Relaxed structures: ZnTiO3

Films of ZnTiO3 with (11-20) faces were cut to different thicknesses. Each has the bulk's composition, and bare surfaces. The in-plane lattice was held at the bulk's, and all atoms relaxed.

ZnTiO3 (R3c), relaxed in PBE (VASP):
{"group": "R3c", "cell": {"a": 5.14, "c": 13.944}, "sites": [["O", "18b", 0.0438, 0.3419, 0.563], ["Ti", "6a", 0, 0, 0.0012], ["Zn", "6a", 0, 0, 0.2802]]}

The (11-20) surface of ZnTiO3 (R3c), 5.1 Å film, relaxed in PBE (VASP):
20
Lattice="7.539 0 0 -0.5292 5.4893 0 0 0 17.5527" pbc="T T F"
O 3.052 1.351 6.589
O -0.115 4.474 6.686
O 5.286 3.012 7.097
Zn 5.405 5.024 7.271
Zn 1.443 5.454 7.302
Ti 3.54 2.602 7.728
Ti 7.232 3.024 7.805
O 6.875 1.07 8.136
O 3.559 4.669 8.095
O 1.506 2.905 8.187
O 1.77 0.161 9.365
O 6.61 3.815 9.417
O 3.823 1.924 9.458
Ti 7.497 0.279 9.748
Ti 3.275 5.347 9.825
Zn 5.67 2.279 10.282
Zn 1.707 2.709 10.251
O 5.55 0.267 10.456
O 0.149 1.729 10.867
O 2.788 4.096 10.964

The (11-20) surface of ZnTiO3 (R3c), 7.7 Å film, relaxed in PBE (VASP):
30
Lattice="7.539 0 0 -0.5292 5.4893 0 0 0 20.1229" pbc="T T F"
O -0.041 4.337 6.416
O 2.999 1.22 6.577
O 5.172 3.132 6.851
Zn 5.449 5.063 7.174
Zn 1.44 0.333 7.25
Ti 3.535 2.598 7.522
O 7.036 1.112 7.629
Ti -0.259 3.011 7.592
O 1.573 2.957 8.075
O 3.697 4.669 8.283
O 3.957 1.838 9.219
O 6.616 3.847 9.184
O 1.795 0.246 9.493
Ti 3.225 5.396 9.787
Zn 1.85 2.382 9.943
Zn 5.62 2.382 10.18
Ti 6.995 5.396 10.336
O 5.564 0.246 10.63
O 0.187 1.838 10.904
O 2.846 3.847 10.939
O -0.073 4.669 11.84
O 5.342 2.957 12.047
O 3.266 1.112 12.494
Ti 3.51 3.011 12.531
Ti -0.234 2.598 12.601
Zn 5.209 0.333 12.873
Zn 1.68 5.063 12.949
O 1.402 3.132 13.272
O 6.769 1.22 13.546
O 3.728 4.337 13.707

The (11-20) surface of ZnTiO3 (R3c), 10.3 Å film, relaxed in PBE (VASP):
40
Lattice="7.539 0 0 -0.5292 5.4893 0 0 0 22.6931" pbc="T T F"
O 3.061 1.281 6.508
O -0.159 4.507 6.672
O 5.279 3.028 6.948
Zn 1.807 0.107 7.266
Zn 5.452 5.054 7.438
Ti 3.576 2.62 7.541
Ti 7.227 2.992 7.753
O 1.511 2.884 8.102
O 6.863 1.093 8.346
O 3.62 4.662 8.279
O 3.922 1.87 9.2
O 6.562 3.874 9.252
O 1.759 0.228 9.378
Ti 3.213 5.4 9.902
Ti 0.013 0.16 10.041
Zn 1.923 2.427 10.073
Zn 5.557 2.39 10.219
O 5.526 0.245 10.609
O 0.144 1.896 10.977
O 2.756 3.983 11.01
O 3.021 1.239 11.683
O -0.121 4.641 11.716
O 5.262 2.99 12.085
Zn 5.293 5.135 12.474
Zn 1.658 5.172 12.62
Ti -0.252 2.905 12.652
Ti 3.478 2.655 12.791
O 1.494 2.972 13.315
O 6.826 1.129 13.441
O 3.657 4.615 13.493
O 6.599 3.838 14.347
O 3.884 1.917 14.415
O 1.775 0.14 14.591
Ti 7.492 0.247 14.94
Ti 3.311 5.364 15.152
Zn 5.717 2.31 15.255
Zn 1.542 2.852 15.427
O 5.543 0.284 15.745
O 0.106 1.762 16.021
O 2.796 4.025 16.185
